Relaxed structures: IrPtGeSi

Films of IrPtGeSi were cut with (010) or (100) faces. Each has the bulk's composition, and bare surfaces. Indices refer to the conventional cell of the ordered crystal (Pmn21). The in-plane lattice was held at the bulk's, and all atoms relaxed.

IrPtGeSi (Pmn21), relaxed in r2SCAN (VASP):
{"group": "Pmn2_1", "cell": {"a": 3.608, "b": 5.512, "c": 6.137}, "sites": [["Ge", "2a", 0, 0.4307, 0.0813], ["Ir", "2a", 0, 0.7554, 0.799], ["Pt", "2a", 0, 0.2437, 0.6998], ["Si", "2a", 0, 0.9387, 0.4199]]}

The (010) surface of IrPtGeSi (Pmn21), 11.0 Å film, relaxed in r2SCAN (VASP):
16
Lattice="6.1377 0 0 0 3.6076 0 0 0 23.2035" pbc="T T F"
Ge 2.502 1.804 6.525
Pt 4.845 1.804 7.479
Ir 1.2 0 7.557
Si 3.558 0 8.405
Si 0.507 1.804 9.15
Pt 1.896 0 10.191
Ir 4.355 1.804 10.198
Ge 5.688 0 11.204
Ge 2.619 1.804 12
Ir 1.286 0 13.006
Pt 4.965 1.804 13.012
Si 3.576 0 14.053
Si 0.489 1.804 14.799
Ir 4.269 1.804 15.647
Pt 1.776 0 15.725
Ge 5.571 0 16.678

The (010) surface of IrPtGeSi (Pmn21), 11.0 Å film, relaxed in PBEsol (GPAW):
16
Lattice="6.1061 0 0 0 3.6008 0 0 0 23.2035" pbc="T T F"
Ge 2.47 1.8 6.576
Pt 4.848 1.8 7.473
Ir 1.147 0 7.599
Si 3.564 0 8.428
Si 0.513 1.8 9.177
Pt 1.909 0 10.216
Ir 4.319 1.8 10.187
Ge 5.656 0 11.202
Ge 2.603 1.8 12.002
Ir 1.266 0 13.016
Pt 4.962 1.8 12.987
Si 3.566 0 14.027
Si 0.511 1.8 14.776
Ir 4.2 1.8 15.605
Pt 1.795 0 15.73
Ge 5.523 0 16.627

The (100) surface of IrPtGeSi (Pmn21), 10.8 Å film, relaxed in r2SCAN (VASP):
24
Lattice="5.5126 0 0 0 6.1377 0 0 0 22.0039" pbc="T T F"
Ge 2.508 2.622 6.351
Pt 1.529 4.834 6.627
Si 5.256 0.292 6.71
Ir 4.301 4.343 6.694
Ir 1.403 1.309 8.162
Pt 4.213 1.84 8.285
Si 0.394 3.576 8.279
Ge 3.14 5.653 8.335
Si 5.191 0.505 10.092
Ge 2.392 2.589 10.055
Pt 1.354 4.929 10.125
Ir 4.174 4.334 10.166
Ir 1.338 1.265 11.838
Pt 4.159 1.86 11.879
Si 0.322 3.574 11.912
Ge 3.121 5.657 11.949
Si 5.118 0.507 13.725
Ge 2.373 2.584 13.669
Pt 1.299 4.909 13.719
Ir 4.109 4.378 13.842
Ir 1.212 1.274 15.31
Si 0.257 3.361 15.294
Pt 3.984 1.765 15.376
Ge 3.005 5.691 15.653

The (100) surface of IrPtGeSi (Pmn21), 10.8 Å film, relaxed in PBEsol (GPAW):
24
Lattice="5.4886 0 0 0 6.1061 0 0 0 22.0039" pbc="T T F"
Ge 2.46 2.597 6.364
Pt 1.497 4.821 6.627
Si 5.19 0.308 6.693
Ir 4.257 4.307 6.697
Ir 1.356 1.286 8.184
Pt 4.15 1.846 8.29
Si 0.373 3.566 8.298
Ge 3.107 5.619 8.343
Si 5.168 0.513 10.08
Ge 2.363 2.566 10.065
Ir 4.168 4.292 10.146
Pt 1.362 4.916 10.136
Ir 1.32 1.239 11.858
Pt 4.126 1.863 11.868
Si 0.32 3.566 11.924
Ge 3.126 5.619 11.939
Si 5.116 0.513 13.706
Ge 2.381 2.566 13.661
Pt 1.338 4.899 13.714
Ir 4.132 4.339 13.82
Ir 1.232 1.254 15.307
Si 0.298 3.361 15.311
Pt 3.992 1.768 15.377
Ge 3.029 5.65 15.64
